Relaxed structures: CaZn2Cu3

A uniaxial stress strained CaZn2Cu3 along [100]. Positive strain is tensile. Indices refer to the conventional cell of the ordered crystal (Cmmm). On the hexagonal axes of the simpler crystal in which Zn and Cu aren't told apart, [100] is of the type <11-20>. The atoms and the rest of the lattice relaxed, so that the only stress is the imposed one.

CaZn2Cu3 (Cmmm), relaxed in r2SCAN (VASP):
{"group": "Cmmm", "cell": {"a": 5.223, "b": 8.818, "c": 4.086}, "sites": [["Ca", "2a", 0, 0, 0], ["Cu", "2c", 0, 0.5, 0.5], ["Cu", "4i", 0, 0.3377, 0], ["Zn", "4f", 0.25, 0.25, 0.5]]}

CaZn2Cu3 (Cmmm), relaxed in PW91 (SIESTA):
{"group": "Cmmm", "cell": {"a": 5.294, "b": 8.887, "c": 4.127}, "sites": [["Ca", "2a", 0, 0, 0], ["Cu", "2c", 0, 0.5, 0.5], ["Cu", "4i", 0, 0.3382, 0], ["Zn", "4f", 0.25, 0.25, 0.5]]}

CaZn2Cu3 (Cmmm), -3% uniaxial strain along [100], relaxed in r2SCAN (VASP):
{"group": "Cmmm", "cell": {"a": 5.067, "b": 8.916, "c": 4.112}, "sites": [["Ca", "2a", 0, 0, 0], ["Cu", "2c", 0, 0.5, 0.5], ["Cu", "4i", 0, 0.3357, 0], ["Zn", "4f", 0.25, 0.25, 0.5]]}

CaZn2Cu3 (Cmmm), -3% uniaxial strain along [100], relaxed in PBEsol (VASP):
{"group": "Cmmm", "cell": {"a": 5.029, "b": 8.85, "c": 4.096}, "sites": [["Ca", "2a", 0, 0, 0], ["Cu", "2c", 0, 0.5, 0.5], ["Cu", "4i", 0, 0.3361, 0], ["Zn", "4f", 0.25, 0.25, 0.5]]}

CaZn2Cu3 (Cmmm), -3% uniaxial strain along [100], relaxed in PW91 (SIESTA):
{"group": "Cmmm", "cell": {"a": 5.135, "b": 8.973, "c": 4.157}, "sites": [["Ca", "2a", 0, 0, 0], ["Cu", "2c", 0, 0.5, 0.5], ["Cu", "4i", 0, 0.3368, 0], ["Zn", "4f", 0.25, 0.25, 0.5]]}

CaZn2Cu3 (Cmmm), -1.5% uniaxial strain along [100], relaxed in r2SCAN (VASP):
{"group": "Cmmm", "cell": {"a": 5.146, "b": 8.861, "c": 4.1}, "sites": [["Ca", "2a", 0, 0, 0], ["Cu", "2c", 0, 0.5, 0.5], ["Cu", "4i", 0, 0.3368, 0], ["Zn", "4f", 0.25, 0.25, 0.5]]}

CaZn2Cu3 (Cmmm), -1.5% uniaxial strain along [100], relaxed in PBEsol (VASP):
{"group": "Cmmm", "cell": {"a": 5.107, "b": 8.796, "c": 4.084}, "sites": [["Ca", "2a", 0, 0, 0], ["Cu", "2c", 0, 0.5, 0.5], ["Cu", "4i", 0, 0.337, 0], ["Zn", "4f", 0.25, 0.25, 0.5]]}

CaZn2Cu3 (Cmmm), -1.5% uniaxial strain along [100], relaxed in PW91 (SIESTA):
{"group": "Cmmm", "cell": {"a": 5.214, "b": 8.926, "c": 4.145}, "sites": [["Ca", "2a", 0, 0, 0], ["Cu", "2c", 0, 0.5, 0.5], ["Cu", "4i", 0, 0.3372, 0], ["Zn", "4f", 0.25, 0.25, 0.5]]}

CaZn2Cu3 (Cmmm), +1.5% uniaxial strain along [100], relaxed in r2SCAN (VASP):
{"group": "Cmmm", "cell": {"a": 5.302, "b": 8.799, "c": 4.061}, "sites": [["Ca", "2a", 0, 0, 0], ["Cu", "2c", 0, 0.5, 0.5], ["Cu", "4i", 0, 0.3382, 0], ["Zn", "4f", 0.25, 0.25, 0.5]]}

CaZn2Cu3 (Cmmm), +1.5% uniaxial strain along [100], relaxed in PBEsol (VASP):
{"group": "Cmmm", "cell": {"a": 5.262, "b": 8.725, "c": 4.052}, "sites": [["Ca", "2a", 0, 0, 0], ["Cu", "2c", 0, 0.5, 0.5], ["Cu", "4i", 0, 0.3381, 0], ["Zn", "4f", 0.25, 0.25, 0.5]]}

CaZn2Cu3 (Cmmm), +1.5% uniaxial strain along [100], relaxed in PW91 (SIESTA):
{"group": "Cmmm", "cell": {"a": 5.373, "b": 8.854, "c": 4.107}, "sites": [["Ca", "2a", 0, 0, 0], ["Cu", "2c", 0, 0.5, 0.5], ["Cu", "4i", 0, 0.3389, 0], ["Zn", "4f", 0.25, 0.25, 0.5]]}

CaZn2Cu3 (Cmmm), +3% uniaxial strain along [100], relaxed in r2SCAN (VASP):
{"group": "Cmmm", "cell": {"a": 5.381, "b": 8.773, "c": 4.043}, "sites": [["Ca", "2a", 0, 0, 0], ["Cu", "2c", 0, 0.5, 0.5], ["Cu", "4i", 0, 0.3383, 0], ["Zn", "4f", 0.25, 0.25, 0.5]]}

CaZn2Cu3 (Cmmm), +3% uniaxial strain along [100], relaxed in PBEsol (VASP):
{"group": "Cmmm", "cell": {"a": 5.34, "b": 8.702, "c": 4.033}, "sites": [["Ca", "2a", 0, 0, 0], ["Cu", "2c", 0, 0.5, 0.5], ["Cu", "4i", 0, 0.3384, 0], ["Zn", "4f", 0.25, 0.25, 0.5]]}

CaZn2Cu3 (Cmmm), +3% uniaxial strain along [100], relaxed in PW91 (SIESTA):
{"group": "Cmmm", "cell": {"a": 5.452, "b": 8.823, "c": 4.092}, "sites": [["Ca", "2a", 0, 0, 0], ["Cu", "2c", 0, 0.5, 0.5], ["Cu", "4i", 0, 0.3392, 0], ["Zn", "4f", 0.25, 0.25, 0.5]]}

CaZn2Cu3 (Cmmm), +3% uniaxial strain along [100], other dimensions held, relaxed in r2SCAN (VASP):
{"group": "Cmmm", "cell": {"a": 5.381, "b": 8.818, "c": 4.085}, "sites": [["Ca", "2a", 0, 0, 0], ["Cu", "2c", 0, 0.5, 0.5], ["Cu", "4i", 0, 0.3388, 0], ["Zn", "4f", 0.25, 0.25, 0.5]]}

CaZn2Cu3 (Cmmm), +3% uniaxial strain along [100], other dimensions held, relaxed in PBEsol (VASP):
{"group": "Cmmm", "cell": {"a": 5.34, "b": 8.751, "c": 4.072}, "sites": [["Ca", "2a", 0, 0, 0], ["Cu", "2c", 0, 0.5, 0.5], ["Cu", "4i", 0, 0.3389, 0], ["Zn", "4f", 0.25, 0.25, 0.5]]}

CaZn2Cu3 (Cmmm), +3% uniaxial strain along [100], other dimensions held, relaxed in PW91 (SIESTA):
{"group": "Cmmm", "cell": {"a": 5.452, "b": 8.888, "c": 4.127}, "sites": [["Ca", "2a", 0, 0, 0], ["Cu", "2c", 0, 0.5, 0.5], ["Cu", "4i", 0, 0.339, 0], ["Zn", "4f", 0.25, 0.25, 0.5]]}
